Relaxed structures: Y2FeAlO6

In Y2FeAlO6 at 20 GPa, every Fe atom was replaced by Sc, Ru or Bi. Each began in the structure of Y2FeAlO6, and the atoms and the lattice relaxed at 20 GPa within its symmetry.

Y2ScAlO6 (Fm-3m), at 20 GPa, relaxed in PBE (Quantum ESPRESSO):
{"group": "Fm-3m", "cell": {"a": 7.481}, "sites": [["Al", "4a", 0, 0, 0], ["O", "24e", 0, 0, 0.2397], ["Sc", "4b", 0, 0, 0.5], ["Y", "8c", 0.25, 0.25, 0.25]]}

Y2RuAlO6 (Fm-3m), at 20 GPa, relaxed in PBE (Quantum ESPRESSO):
{"group": "Fm-3m", "cell": {"a": 7.421}, "sites": [["Al", "4a", 0, 0, 0], ["O", "24e", 0, 0, 0.2408], ["Ru", "4b", 0, 0, 0.5], ["Y", "8c", 0.25, 0.25, 0.25]]}

Y2BiAlO6 (Fm-3m), at 20 GPa, relaxed in PBE (Quantum ESPRESSO):
{"group": "Fm-3m", "cell": {"a": 7.85}, "sites": [["Al", "4a", 0, 0, 0], ["Bi", "4b", 0, 0, 0.5], ["O", "24e", 0, 0, 0.2275], ["Y", "8c", 0.25, 0.25, 0.25]]}
